Relaxed structures from a DFT study of Ti on B's site in BAs (F-43m); neutral, Ti relaxed off the site, like an interstitial beside a vacancy

They can include metastable forms, forms that only their symmetry keeps from distorting, and reference structures, such as a clean host or a free molecule. Many lattices were held, and may come from another functional.

A supercell with the defect (32 As, 31 B and 1 Ti atoms, net moment 1 μB), relaxed in r2SCAN:
64
Lattice="0 9.573 0 -9.573 0 0 0 0 9.573" pbc="T T T"
Ti -1.116 1.115 1.119
As -8.288 1.179 1.176
As -3.717 1.174 1.206
As -5.983 3.607 1.186
As -1.175 3.716 1.207
As -8.355 5.994 1.181
As -3.607 5.982 1.186
As -1.179 8.287 1.175
As -5.995 8.355 1.181
B -4.818 2.414 2.406
B -9.536 2.472 2.437
B -7.178 4.793 2.381
B -2.415 4.817 2.406
B -9.571 7.154 2.396
B -4.793 7.177 2.381
B -2.472 9.535 2.437
B -7.155 9.57 2.396
As -5.981 1.188 3.599
As -8.35 3.612 3.621
As -3.595 3.594 3.587
As -5.986 5.985 3.588
As -1.188 5.981 3.599
As -3.613 8.349 3.62
As -8.375 8.374 3.575
As -1.2 1.199 3.688
B -7.171 2.379 4.793
B -2.413 2.413 4.809
B -9.571 4.791 4.787
B -4.788 4.787 4.786
B -7.181 7.181 4.783
B -2.38 7.17 4.793
B -9.555 9.554 4.801
B -4.792 9.571 4.788
As -8.359 1.185 5.988
As -3.605 1.187 5.98
As -5.98 3.586 5.986
As -1.187 3.604 5.98
As -8.378 5.984 5.981
As -3.587 5.979 5.986
As -5.985 8.377 5.981
As -1.186 8.358 5.988
B -9.569 2.403 7.148
B -2.404 9.568 7.148
B -4.788 2.382 7.181
B -7.178 4.786 7.176
B -2.382 4.788 7.181
B -9.537 7.185 7.18
B -4.787 7.177 7.176
B -7.185 9.536 7.18
As -1.165 1.165 8.266
As -5.997 1.184 8.358
As -8.373 3.583 8.368
As -3.605 3.604 8.367
As -5.981 5.98 8.374
As -1.185 5.996 8.358
As -8.406 8.405 8.406
As -3.584 8.372 8.368
B -2.424 2.423 9.529
B -9.546 4.817 9.546
B -7.179 7.178 9.533
B -4.818 9.545 9.546
B -7.157 2.406 9.571
B -4.789 4.789 9.569
B -2.407 7.156 9.571

A supercell with the defect (108 As, 107 B and 1 Ti atoms, net moment 1 μB), relaxed in r2SCAN:
216
Lattice="0 14.3596 0 -14.3596 0 0 0 0 14.3596" pbc="T T T"
B -4.799 4.8 0.001
B -4.795 9.563 -0.001
Ti -1.116 1.127 1.116
As -13.071 1.178 1.177
As -8.38 1.193 1.193
As -3.721 1.212 1.178
As -10.752 3.598 1.191
As -5.999 3.601 1.194
As -1.203 3.695 1.203
As -13.152 5.995 1.195
As -8.375 5.989 1.193
As -3.602 5.999 1.194
As -10.763 8.376 1.192
As -5.99 8.375 1.193
As -1.193 8.38 1.192
As -13.146 10.766 1.185
As -8.379 10.763 1.192
As -3.599 10.754 1.19
As -1.17 13.05 1.169
As -10.769 13.15 1.184
As -5.997 13.151 1.193
B -11.935 0 2.407
B -9.568 2.394 2.393
B -4.825 2.411 2.417
B -11.951 4.797 2.383
B -7.187 4.794 2.394
B -2.417 4.819 2.416
B -14.357 7.184 2.391
B -9.569 7.183 2.389
B -4.794 7.187 2.395
B -11.961 9.569 2.386
B -7.18 9.573 2.389
B -2.392 9.571 2.392
B -14.353 11.93 2.405
B -9.572 11.964 2.387
B -4.789 11.96 2.384
B -2.427 14.314 2.426
B -7.185 14.358 2.391
B -14.327 2.446 2.479
As -10.752 1.192 3.6
As -6.002 1.193 3.604
As -13.134 3.626 3.617
As -8.377 3.591 3.591
As -3.599 3.592 3.598
As -10.762 5.989 3.589
As -5.986 5.986 3.59
As -1.195 5.999 3.601
As -13.159 8.378 3.589
As -8.375 8.378 3.588
As -3.59 8.378 3.59
As -10.769 10.768 3.585
As -5.985 10.767 3.588
As -1.19 10.754 3.598
As -13.158 13.157 3.581
As -8.378 13.158 3.589
As -3.612 13.153 3.611
As -1.178 1.212 3.72
B -4.8 0.001 4.799
B -11.954 2.387 4.793
B -7.188 2.395 4.794
B -2.418 2.411 4.824
B -9.572 4.787 4.786
B -4.792 4.79 4.792
B -0.001 4.8 4.799
B -11.964 7.181 4.784
B -7.18 7.182 4.786
B -2.395 7.187 4.793
B -9.572 9.573 4.783
B -4.785 9.574 4.785
B 0.001 9.563 4.794
B -11.964 11.965 4.784
B -7.179 11.965 4.785
B -2.385 11.96 4.789
B -14.331 14.336 4.819
B -9.563 14.358 4.795
As -13.146 1.194 5.999
As -8.376 1.194 5.99
As -3.604 1.193 6.001
As -10.764 3.591 5.987
As -5.987 3.59 5.987
As -1.195 3.601 5.999
As -13.158 5.989 5.989
As -8.376 5.984 5.983
As -3.591 5.986 5.985
As -10.767 8.376 5.981
As -5.983 8.377 5.982
As -1.194 8.375 5.989
As -13.16 10.765 5.983
As -8.376 10.767 5.981
As -3.589 10.767 5.984
As -10.766 13.159 5.983
As -5.989 13.16 5.989
As -1.194 13.151 5.997
B -14.356 2.392 7.184
B -9.571 2.39 7.182
B -4.795 2.395 7.187
B -11.964 4.786 7.18
B -7.181 4.787 7.181
B -2.395 4.794 7.186
B -14.358 7.18 7.179
B -9.572 7.179 7.178
B -4.787 7.182 7.179
B -11.962 9.571 7.178
B -7.178 9.572 7.178
B -2.39 9.573 7.18
B -14.353 11.958 7.185
B -9.57 11.962 7.178
B -4.785 11.965 7.179
B -11.955 14.354 7.187
B -7.18 14.357 7.18
B -2.392 14.358 7.184
As -10.762 1.191 8.379
As -5.991 1.194 8.375
As -1.193 1.193 8.379
As -13.158 3.589 8.377
As -8.378 3.589 8.377
As -3.591 3.591 8.377
As -10.767 5.982 8.376
As -5.984 5.984 8.375
As -1.194 5.988 8.375
As -13.16 8.371 8.372
As -8.375 8.375 8.375
As -3.588 8.378 8.375
As -10.768 10.767 8.375
As -5.982 10.767 8.375
As -1.193 10.763 8.378
As -13.158 13.157 8.379
As -8.372 13.159 8.372
As -3.59 13.158 8.377
B -11.963 2.387 9.57
B -7.182 2.39 9.571
B -2.393 2.394 9.568
B -14.357 4.794 9.563
B -9.573 4.784 9.573
B -4.786 4.787 9.571
B -11.963 7.178 9.57
B -7.179 7.179 9.571
B -2.39 7.183 9.568
B -14.35 9.564 9.564
B -9.571 9.571 9.57
B -4.784 9.573 9.571
B -11.961 11.961 9.572
B -7.178 11.962 9.569
B -2.388 11.964 9.571
B -9.564 14.349 9.563
B -14.356 14.356 9.572
B -4.795 14.358 9.563
As -13.148 1.181 10.766
As -8.38 1.191 10.762
As -3.6 1.192 10.751
As -10.769 3.584 10.769
As -5.988 3.591 10.763
As -1.191 3.598 10.752
As -13.16 5.981 10.767
As -8.377 5.982 10.767
As -3.59 5.989 10.762
As -10.768 8.375 10.767
As -5.982 8.376 10.766
As -1.193 8.376 10.762
As -13.163 10.763 10.762
As -8.376 10.767 10.767
As -3.585 10.768 10.768
As -10.762 13.162 10.762
As -5.984 13.159 10.765
As -1.185 13.15 10.768
B -2.408 0 11.934
B -14.356 2.402 11.934
B -9.571 2.387 11.962
B -4.793 2.387 11.954
B -11.966 4.783 11.965
B -7.18 4.786 11.964
B -2.383 4.796 11.95
B -14.353 7.184 11.958
B -9.571 7.178 11.962
B -4.785 7.18 11.963
B -11.961 9.574 11.96
B -7.178 9.57 11.962
B -2.386 9.569 11.96
B -14.326 11.964 11.963
B -9.573 11.961 11.96
B -4.785 11.965 11.964
B -11.962 14.323 11.961
B -7.188 14.354 11.954
As -10.767 1.181 13.147
As -6 1.194 13.146
As -1.178 1.178 13.071
As -3.618 3.626 13.133
As -1.185 10.766 13.146
As -13.16 3.577 13.159
As -8.378 3.589 13.158
As -10.767 5.981 13.159
As -5.99 5.989 13.158
As -1.195 5.995 13.152
As -13.158 8.379 13.157
As -8.372 8.371 13.159
As -3.589 8.378 13.158
As -10.763 10.763 13.163
As -5.983 10.765 13.159
As -13.186 13.187 13.186
As -8.379 13.157 13.157
As -3.582 13.157 13.158
B -2.48 2.446 14.327
B -14.34 4.807 14.339
B -9.564 9.564 14.35
B -11.963 11.964 14.325
B -4.82 14.336 14.33
B -11.934 2.402 14.356
B -7.184 2.392 14.356
B -9.564 4.794 14.357
B -11.959 7.184 14.352
B -7.18 7.18 14.358
B -2.392 7.184 14.357
B -14.355 9.574 14.354
B -2.406 11.93 14.353
B -7.186 11.958 14.353
B -9.573 14.356 14.355

A supercell with the defect (32 As, 31 B and 1 Ti atoms, net moment 1 μB), relaxed in HSE06 with r2SCAN's correction to the forces for the k-mesh:
64
Lattice="0 9.5368 0 -9.5368 0 0 0 0 9.5368" pbc="T T T"
Ti -1.088 1.094 1.102
As -8.249 1.17 1.17
As -3.693 1.15 1.214
As -5.96 3.592 1.18
As -1.16 3.707 1.203
As -8.321 5.971 1.172
As -3.596 5.954 1.181
As -5.967 8.315 1.174
As -1.19 8.262 1.19
B -4.793 2.408 2.39
B -9.5 2.473 2.412
B -7.153 4.771 2.372
B -2.404 4.798 2.391
B -9.53 7.126 2.385
B -4.773 7.145 2.372
B -7.121 9.528 2.381
B -2.489 9.498 2.446
As -5.955 1.18 3.58
As -8.318 3.59 3.612
As -3.579 3.58 3.571
As -5.965 5.957 3.575
As -1.182 5.952 3.584
As -8.341 8.341 3.557
As -3.604 8.303 3.619
As -1.208 1.186 3.659
B -7.136 2.368 4.772
B -2.401 2.406 4.786
B -9.531 4.774 4.768
B -4.767 4.768 4.765
B -2.365 7.135 4.777
B -7.152 7.154 4.762
B -9.518 9.519 4.774
B -4.773 9.533 4.766
As -8.327 1.179 5.962
As -3.591 1.179 5.954
As -5.954 3.567 5.963
As -1.181 3.591 5.957
As -8.345 5.962 5.959
As -3.572 5.95 5.966
As -5.962 8.343 5.958
As -1.179 8.323 5.964
B -9.526 2.399 7.112
B -7.146 4.768 7.143
B -4.765 7.149 7.145
B -7.154 9.501 7.149
B -2.395 9.528 7.112
B -4.764 2.374 7.153
B -2.372 4.768 7.158
B -9.495 7.162 7.153
As -1.173 1.169 8.218
As -5.971 1.179 8.326
As -8.339 3.569 8.333
As -3.589 3.585 8.344
As -5.955 5.952 8.341
As -1.177 5.976 8.328
As -3.569 8.338 8.333
As -8.366 8.377 8.383
B -7.125 2.401 9.531
B -2.389 2.411 9.479
B -9.502 4.804 9.504
B -4.769 4.771 9.528
B -7.141 7.147 9.493
B -2.4 7.13 9.535
B -4.795 9.506 9.507

A supercell with the defect (32 As, 31 B and 1 Ti atoms, net moment 1 μB), relaxed in PBEsol with r2SCAN's correction to the forces for the k-mesh:
64
Lattice="0 9.5552 0 -9.5552 0 0 0 0 9.5552" pbc="T T T"
Ti -1.143 1.131 1.145
As -1.133 8.284 1.132
As -8.287 1.152 1.15
As -3.714 1.175 1.2
As -5.972 3.595 1.183
As -1.175 3.708 1.203
As -8.339 5.978 1.18
As -3.595 5.971 1.182
As -5.982 8.337 1.178
B -4.808 2.41 2.399
B -9.519 2.456 2.423
B -7.16 4.781 2.375
B -2.407 4.808 2.4
B -9.549 7.143 2.385
B -4.78 7.163 2.372
B -2.455 9.529 2.427
B -7.142 9.551 2.384
As -5.97 1.183 3.589
As -8.332 3.6 3.61
As -3.586 3.583 3.58
As -5.972 5.971 3.58
As -1.184 5.969 3.588
As -3.6 8.33 3.607
As -8.358 8.356 3.566
As -1.194 1.194 3.69
B -7.154 2.373 4.78
B -2.404 2.408 4.8
B -9.551 4.78 4.774
B -4.775 4.778 4.774
B -7.164 7.167 4.771
B -2.372 7.155 4.779
B -9.532 9.534 4.792
B -4.778 9.554 4.774
As -8.341 1.181 5.977
As -3.593 1.182 5.97
As -5.967 3.577 5.973
As -1.184 3.592 5.97
As -8.36 5.972 5.969
As -3.579 5.966 5.973
As -1.183 8.338 5.975
As -5.974 8.359 5.971
B -9.548 2.394 7.137
B -2.39 9.548 7.135
B -4.776 2.375 7.164
B -7.162 4.776 7.16
B -2.376 4.777 7.163
B -9.523 7.17 7.165
B -4.774 7.165 7.16
B -7.172 9.522 7.167
As -1.135 1.135 8.268
As -5.984 1.18 8.341
As -3.595 3.592 8.348
As -1.184 5.98 8.34
As -8.357 3.572 8.352
As -5.971 5.969 8.357
As -8.405 8.395 8.401
As -3.573 8.355 8.353
B -7.144 2.397 9.55
B -2.412 2.413 9.514
B -9.526 4.805 9.526
B -4.776 4.779 9.549
B -2.392 7.146 9.549
B -7.167 7.166 9.519
B -4.805 9.527 9.525
